Relaxed structures: HgC4N2H4Br2

One point defect at a time was put into HgC4N2H4Br2: H vacancy; Br-on-C antisite; Br vacancy. The perfect cell has 26 atoms. Its lattice was held, and the atoms relaxed.

HgC4N2H4Br2 (C2/m), relaxed in HSE06+D3 (VASP):
{"group": "C2/m", "cell": {"a": 12.5, "b": 8.006, "c": 3.984, "beta": 98.17}, "sites": [["Br", "4i", 0.1586, 0, 0.4885], ["C", "8j", 0.0835, 0.4133, 0.9169], ["H", "8j", 0.1512, 0.3432, 0.8473], ["Hg", "2a", 0, 0, 0], ["N", "4g", 0, 0.3279, 0]]}

HgC4N2H4Br2 (C2/m), relaxed in rVV10 (our DFT code):
{"group": "C2/m", "cell": {"a": 12.032, "b": 7.808, "c": 4.018, "beta": 96.69}, "sites": [["Br", "4i", 0.169, 0, 0.5541], ["C", "8j", 0.0847, 0.4105, 0.8921], ["H", "8j", 0.1527, 0.3377, 0.8026], ["Hg", "2a", 0, 0, 0], ["N", "4g", 0, 0.3224, 0]]}

A neutral H vacancy in HgC4N2H4Br2 (C2/m), 26-atom cell, spin-polarized, relaxed in HSE06+D3 (VASP):
25
Lattice="0 -8.0055 0 -5.7751 4.0028 -3.8087 0.9462 0 -7.911" pbc="T T T"
Br -3.071 -4.016 -9.839
H -3.345 -1.252 -8.329
H -3.344 1.259 -8.33
C -4.234 -0.689 -8.068
C -4.233 0.698 -8.07
C -0.109 -3.311 -7.553
C -0.127 -4.694 -7.532
H -0.979 -2.734 -7.26
H -0.998 -5.263 -7.229
Br -3.551 -4.006 -5.912
Br -1.297 -0.003 -5.819
H -3.772 1.256 -4.483
C -4.646 0.698 -4.175
C -4.704 -0.685 -4.138
N 0.446 -2.62 -3.953
N 0.446 -5.374 -3.945
Hg 0.447 0.005 -3.949
N -5.741 -1.353 -3.787
N -5.741 1.362 -3.821
Hg -5.741 3.942 -3.806
C -0.649 -4.689 -3.634
C -0.651 -3.302 -3.641
H -1.538 -5.25 -3.37
H -1.543 -2.738 -3.391
Br -1.748 0.028 -1.822

A neutral H vacancy in HgC4N2H4Br2 (C2/m), 26-atom cell, spin-polarized, relaxed in rVV10 (our DFT code):
25
Lattice="0 -7.8084 0 -5.5996 3.9042 -3.9185 0.8323 0 -7.9931" pbc="T T T"
Br -2.977 -3.906 -9.732
H -3.276 -1.26 -8.691
H -3.267 1.274 -8.678
C -4.136 -0.691 -8.337
C -4.132 0.707 -8.33
C -0.202 -3.223 -7.563
C -0.223 -4.616 -7.546
H -1.073 -5.193 -7.181
H -1.05 -2.639 -7.203
Br -1.376 -0.024 -6.182
Br -3.4 -3.848 -5.741
H -3.628 1.253 -4.749
C -4.48 0.684 -4.379
C -4.535 -0.711 -4.342
N 0.388 -5.281 -3.998
N 0.396 -2.508 -3.989
Hg 0.397 0.01 -3.986
N -5.56 -1.375 -3.915
N -5.56 1.354 -3.938
Hg -5.588 3.867 -3.913
C -0.682 -4.591 -3.573
C -0.68 -3.193 -3.571
H -1.545 -5.158 -3.221
H -1.545 -2.623 -3.228
Br -1.808 0.011 -2.145

A neutral H vacancy in HgC4N2H4Br2 (C2/m), 26-atom cell, spin-polarized, relaxed in r2SCAN+D3(BJ) (our DFT code):
25
Lattice="0 -7.7127 0 -5.7856 3.8563 -3.9356 0.7075 0 -7.8101" pbc="T T T"
Hg -5.062 3.821 -11.729
Br -3.272 -3.865 -9.677
H -3.443 -1.254 -8.325
H -3.438 1.264 -8.319
C -4.338 -0.688 -8.101
C -4.336 0.7 -8.098
C -0.39 -4.56 -7.488
C -0.367 -3.175 -7.504
H -1.246 -2.594 -7.255
H -1.274 -5.129 -7.231
Br -1.447 -0.012 -5.958
Br -3.63 -3.822 -5.776
H -3.746 1.244 -4.507
C -4.696 -0.702 -4.215
C -4.632 0.681 -4.245
Hg 0.343 -7.706 -3.886
N 0.333 -5.223 -3.9
N 0.337 -2.473 -3.898
N -5.757 -1.369 -3.916
N -5.747 1.347 -3.943
C -0.78 -4.54 -3.634
C -0.78 -3.151 -3.636
H -1.676 -5.104 -3.409
H -1.679 -2.584 -3.424
Br -1.805 0.012 -2.015

A neutral Br vacancy in HgC4N2H4Br2 (C2/m), 26-atom cell, spin-polarized, relaxed in HSE06+D3 (VASP):
25
Lattice="0 -8.0055 0 -5.7751 4.0028 -3.8087 0.9462 0 -7.911" pbc="T T T"
H -3.602 -1.257 -8.175
H -3.602 1.257 -8.175
C -4.499 -0.694 -7.944
C -4.499 0.694 -7.944
C 0.161 -4.696 -7.591
C 0.161 -3.309 -7.591
H -0.686 -5.263 -7.22
H -0.686 -2.743 -7.22
Br -3.387 -4.003 -6.336
Br -1.057 0 -6.004
H -3.627 -1.255 -4.784
H -3.627 1.255 -4.784
C -4.472 -0.694 -4.402
C -4.472 0.694 -4.402
N -5.513 -1.375 -3.943
N -5.513 1.375 -3.943
N 0.178 -5.378 -3.827
N 0.178 -2.627 -3.827
Hg -5.371 -4.003 -3.65
Hg 0.071 0 -3.665
C -0.922 -4.696 -3.534
C -0.922 -3.31 -3.534
H -1.809 -5.263 -3.277
H -1.809 -2.742 -3.277
Br -1.891 0 -1.866

A neutral Br vacancy in HgC4N2H4Br2 (C2/m), 26-atom cell, spin-polarized, relaxed in rVV10 (our DFT code):
25
Lattice="0 -7.8084 0 -5.5996 3.9042 -3.9185 0.8323 0 -7.9931" pbc="T T T"
H -3.603 -1.265 -8.476
H -3.603 1.265 -8.476
C -4.475 -0.699 -8.147
C -4.475 0.699 -8.147
C 0.12 -4.603 -7.714
C 0.12 -3.206 -7.714
H -0.711 -5.175 -7.299
H -0.711 -2.633 -7.299
Br -3.21 -3.904 -6.351
Br -1.019 0 -6.143
H -3.419 -1.265 -5.094
H -3.419 1.265 -5.094
C -4.25 -0.699 -4.67
C -4.25 0.699 -4.67
N -5.279 -1.386 -4.157
N -5.279 1.386 -4.157
N 0.054 -5.287 -3.795
N 0.054 -2.522 -3.795
Hg -4.935 -3.904 -3.642
Hg -0.048 0 -3.6
C -1.024 -4.601 -3.386
C -1.024 -3.207 -3.386
H -1.88 -5.179 -3.03
H -1.88 -2.63 -3.03
Br -2.112 0 -1.865

A neutral Br vacancy in HgC4N2H4Br2 (C2/m), 26-atom cell, spin-polarized, relaxed in r2SCAN+D3(BJ) (our DFT code):
25
Lattice="0 -7.7127 0 -5.7856 3.8563 -3.9356 0.7075 0 -7.8101" pbc="T T T"
H -3.662 -1.26 -8.196
H -3.662 1.26 -8.196
C -4.565 -0.695 -7.999
C -4.565 0.695 -7.999
C -0.136 -4.55 -7.551
C -0.136 -3.162 -7.551
H -0.99 -5.119 -7.203
H -0.99 -2.594 -7.203
Br -3.48 -3.856 -6.275
Br -1.243 0 -5.913
H -3.656 -1.256 -4.895
H -3.656 1.256 -4.895
C -4.51 -0.695 -4.538
C -4.51 0.695 -4.538
N -5.567 -1.377 -4.109
N -5.567 1.377 -4.109
N 0.108 -5.228 -3.79
N 0.108 -2.484 -3.79
Hg -5.266 -3.856 -3.588
C -1.009 -4.549 -3.542
C -1.009 -3.164 -3.542
Hg -0.042 0 -3.522
H -1.902 -5.122 -3.317
H -1.902 -2.591 -3.317
Br -2.068 0 -1.831
